Relaxed structures: CaLa2ZrO6

Films of CaLa2ZrO6 with (11-20) faces were cut to different thicknesses. Each has the bulk's composition, and bare surfaces. Indices refer to the conventional cell of the ordered crystal (R-3). The in-plane lattice was held at the bulk's, and all atoms relaxed.

The (11-20) surface of CaLa2ZrO6 (R-3), 6.0 Å film, relaxed in HSE06:
20
Lattice="5.9258 0.0171 0 -0.1276 8.4159 0 0 0 18.6123" pbc="T T F"
O 4.374 8.257 6.743
O 0.498 4.038 7.245
La 5.589 2.042 7.763
La 5.8 6.466 7.889
Ca 2.562 4.148 8.014
O 2.246 6.371 8.109
Zr 2.935 8.302 8.052
O 1.009 0.249 8.317
O 3.291 1.975 8.381
O 4.49 4.849 9.122
O 4.208 7.801 9.49
O 5.534 2.259 10.232
O 1.89 3.967 10.295
O 0.526 6.262 10.503
Ca 0.337 0.069 10.598
Zr 5.762 4.347 10.56
La 2.898 6.184 10.723
La 3.236 2.192 10.85
O 2.401 0.178 11.368
O 4.324 4.393 11.87

The (11-20) surface of CaLa2ZrO6 (R-3), 6.0 Å film, relaxed in PBEsol (doubtful: this method may have relaxed the cell to another structure than the given one):
20
Lattice="5.8796 0 0 -0.1508 8.3669 0 0 0 18.6123" pbc="T T F"
O 4.705 7.998 6.851
O 0.585 4.152 7.029
Ca 2.663 4.152 7.802
Zr 3.08 8.297 7.912
O 3.468 2.008 8.049
La -0.004 6.291 7.952
La 5.813 2.259 8.054
O 2.328 6.38 8.07
O 1.303 0.472 8.799
O 4.56 4.579 9.03
O 4.034 7.971 9.583
O 1.562 3.712 9.813
O 0.386 6.171 10.542
La 2.931 1.924 10.558
O 5.277 2.176 10.564
Zr 5.513 4.254 10.7
La 2.717 6.259 10.66
Ca 0.202 0.032 10.811
O 2.28 0.032 11.583
O 3.888 4.552 11.761

The (11-20) surface of CaLa2ZrO6 (R-3), 6.0 Å film, relaxed in r2SCAN:
20
Lattice="5.9093 -0.0005 0 -0.1523 8.4096 0 0 0 18.6123" pbc="T T F"
O 4.369 8.251 6.731
O 0.486 4.052 7.209
La 5.586 2.032 7.764
La 5.766 6.435 7.87
Ca 2.554 4.138 7.994
Zr 2.909 8.291 8.039
O 2.232 6.353 8.089
O 1.009 0.238 8.355
O 3.271 1.975 8.362
O 4.471 4.811 9.114
O 4.164 7.802 9.498
O 5.517 2.229 10.251
O 1.87 3.967 10.257
O 0.494 6.262 10.523
Ca 0.324 0.066 10.618
Zr 5.727 4.323 10.573
La 2.869 6.179 10.742
La 3.202 2.172 10.848
O 2.392 0.152 11.404
O 4.267 4.363 11.881

The (11-20) surface of CaLa2ZrO6 (R-3), 8.9 Å film, relaxed in HSE06:
30
Lattice="5.9258 0.0171 0 -0.1276 8.4159 0 0 0 21.5896" pbc="T T F"
O 0.371 4.255 7.016
O 4.573 8.136 6.968
O 3.12 2.012 7.306
La 5.542 2.134 7.627
Ca 2.525 4.139 7.681
La -0.017 6.45 7.8
Zr 3.009 0.115 8.013
O 2.45 6.447 8.193
O 1.011 0.377 8.62
O 4.649 3.305 9.381
O 3.875 0.403 9.742
O 1.761 4.053 9.78
O 5.376 6.169 10.029
La 2.866 6.11 10.683
Ca 0 0 10.795
Zr -0.064 4.208 10.795
La 2.932 2.323 10.906
O 0.422 2.264 11.561
O 4.037 4.38 11.81
O 1.923 8.03 11.847
O 1.149 5.128 12.209
O 4.787 8.056 12.97
O 3.348 1.986 13.396
Zr 2.789 8.318 13.577
La 5.815 1.983 13.79
Ca 3.273 4.294 13.909
La 0.256 6.299 13.963
O 2.679 6.421 14.284
O 1.226 0.297 14.622
O 5.428 4.179 14.573

The (11-20) surface of CaLa2ZrO6 (R-3), 8.9 Å film, relaxed in PBEsol:
30
Lattice="5.8796 0 0 -0.1508 8.3669 0 0 0 21.5896" pbc="T T F"
O 0.383 4.227 7.044
O 4.554 8.088 6.987
O 3.091 1.99 7.305
La 5.52 2.097 7.654
Ca 2.533 4.107 7.7
La -0.025 6.4 7.828
Zr 2.997 0.102 8.023
O 2.435 6.389 8.206
O 1.005 0.359 8.658
O 4.577 3.303 9.364
O 3.858 0.397 9.756
O 1.742 4.028 9.775
O 5.326 6.134 10.061
La 2.839 6.072 10.685
Ca 0 0 10.795
Zr -0.075 4.183 10.795
La 2.89 2.295 10.904
O 0.403 2.233 11.529
O 3.986 4.339 11.815
O 1.871 7.97 11.834
O 1.152 5.064 12.226
O 4.724 8.008 12.932
O 3.294 1.978 13.383
Zr 2.732 8.264 13.566
La 5.754 1.966 13.761
Ca 3.195 4.26 13.889
La 0.209 6.27 13.935
O 2.637 6.377 14.285
O 5.346 4.14 14.545
O 1.175 0.279 14.602

The (11-20) surface of CaLa2ZrO6 (R-3), 8.9 Å film, relaxed in r2SCAN:
30
Lattice="5.9093 -0.0005 0 -0.1523 8.4096 0 0 0 21.5896" pbc="T T F"
O 0.414 4.248 7.003
O 4.6 8.126 6.97
O 3.115 1.995 7.276
La 5.584 2.121 7.637
Ca 2.587 4.129 7.689
La -0.012 6.42 7.809
Zr 3.033 0.106 7.999
O 2.478 6.425 8.193
O 1.046 0.373 8.661
O 4.594 3.367 9.33
O 3.89 0.407 9.741
O 1.737 4.038 9.76
O 5.387 6.169 10.069
La 2.857 6.11 10.693
Ca 0 0 10.795
Zr -0.076 4.205 10.795
La 2.9 2.3 10.896
O 0.37 2.24 11.52
O 4.02 4.371 11.829
O 1.867 8.002 11.849
O 1.163 5.042 12.259
O 4.711 8.036 12.928
O 3.279 1.984 13.397
Zr 2.724 8.303 13.591
La 5.769 1.989 13.78
Ca 3.17 4.28 13.901
La 0.173 6.288 13.953
O 2.642 6.414 14.314
O 1.157 0.283 14.62
O 5.343 4.161 14.587

The (11-20) surface of CaLa2ZrO6 (R-3), 11.9 Å film, relaxed in HSE06:
40
Lattice="5.9258 0.0171 0 -0.1276 8.4159 0 0 0 24.5669" pbc="T T F"
O 4.609 8.089 6.93
O 0.507 4.253 7.022
O 3.237 2.043 7.351
La 5.615 2.209 7.615
Ca 2.636 4.168 7.82
La 0.041 6.427 7.813
Zr 3.064 0.106 7.95
O 2.486 6.461 8.222
O 1.055 0.413 8.532
O 4.644 3.562 9.29
O 3.881 0.309 9.718
O 1.803 4.061 9.93
O 5.523 6.216 10.081
Ca 0.082 0.016 10.721
La 3.005 6.283 10.727
La 3.213 2.355 10.818
Zr -0.02 4.262 10.869
O 5.76 2.247 11.443
O 4.091 4.619 11.929
O 1.781 7.8 11.996
O 0.991 4.833 12.571
O 4.606 8.031 12.638
O 3.065 1.986 13.124
La 5.612 1.878 13.749
Zr 2.792 8.371 13.698
Ca 2.818 4.2 13.846
La 5.692 6.366 13.839
O 3.174 6.433 14.486
O 1.096 0.156 14.637
O 4.943 3.925 14.849
O 4.181 0.672 15.277
O 1.844 3.804 16.035
O 0.285 6.171 16.345
Zr 5.761 4.127 16.617
Ca 0.263 0.049 16.747
La 2.73 6.205 16.754
La 3.21 2.024 16.952
O 5.588 2.19 17.215
O 2.264 8.379 17.545
O 4.088 4.56 17.636

The (11-20) surface of CaLa2ZrO6 (R-3), 11.9 Å film, relaxed in PBEsol:
40
Lattice="5.8796 0 0 -0.1508 8.3669 0 0 0 24.5669" pbc="T T F"
O 4.573 8.054 6.956
O 0.491 4.226 7.051
O 3.187 2.025 7.365
La 5.568 2.162 7.645
Ca 2.613 4.138 7.83
La 0.011 6.382 7.839
Zr 3.034 0.093 7.975
O 2.453 6.403 8.237
O 1.031 0.39 8.576
O 4.582 3.528 9.294
O 3.852 0.293 9.746
O 1.79 4.045 9.928
O 5.447 6.173 10.101
Ca 0.082 0.018 10.726
La 2.956 6.228 10.739
La 3.167 2.329 10.827
Zr -0.032 4.239 10.87
O 5.71 2.21 11.435
O 4.039 4.565 11.937
O 1.724 7.741 12.003
O 0.99 4.809 12.564
O 4.554 7.985 12.63
O 3.035 1.973 13.132
La 5.577 1.854 13.74
Zr 2.746 8.311 13.697
Ca 2.783 4.165 13.841
La 5.638 6.322 13.828
O 3.147 6.377 14.466
O 1.074 0.138 14.639
O 4.892 3.89 14.821
O 4.162 0.656 15.273
O 1.833 3.794 15.991
O 0.261 6.147 16.33
Zr 5.71 4.091 16.592
Ca 0.252 0.046 16.737
La 2.703 6.168 16.728
La 3.176 2.022 16.922
O 5.557 2.159 17.201
O 2.223 8.324 17.516
O 4.02 4.496 17.611

The (11-20) surface of CaLa2ZrO6 (R-3), 11.9 Å film, relaxed in r2SCAN:
40
Lattice="5.9093 -0.0005 0 -0.1523 8.4096 0 0 0 24.5669" pbc="T T F"
O 4.612 8.099 6.927
O 0.498 4.243 7.006
O 3.202 2.027 7.328
La 5.614 2.174 7.619
Ca 2.64 4.156 7.796
La 0.011 6.403 7.812
Zr 3.061 0.092 7.942
O 2.484 6.436 8.198
O 1.063 0.398 8.578
O 4.599 3.553 9.275
O 3.882 0.298 9.717
O 1.777 4.052 9.895
O 5.498 6.203 10.093
Ca 0.079 0.017 10.718
La 2.959 6.263 10.734
La 3.15 2.328 10.817
Zr -0.043 4.254 10.856
O 5.763 2.22 11.433
O 4.058 4.592 11.931
O 1.735 7.792 12.008
O 0.991 4.822 12.559
O 4.577 8.022 12.635
O 3.024 1.984 13.134
La 5.638 1.876 13.75
Zr 2.769 8.361 13.711
Ca 2.799 4.187 13.849
La 5.676 6.351 13.833
O 3.137 6.411 14.474
O 1.102 0.153 14.672
O 4.906 3.906 14.85
O 4.189 0.651 15.291
O 1.815 3.806 15.989
O 0.242 6.178 16.369
Zr 5.727 4.112 16.625
Ca 0.239 0.048 16.771
La 2.715 6.211 16.755
La 3.173 2.03 16.948
O 5.586 2.177 17.239
O 4.024 4.515 17.64
O 2.228 8.371 17.561
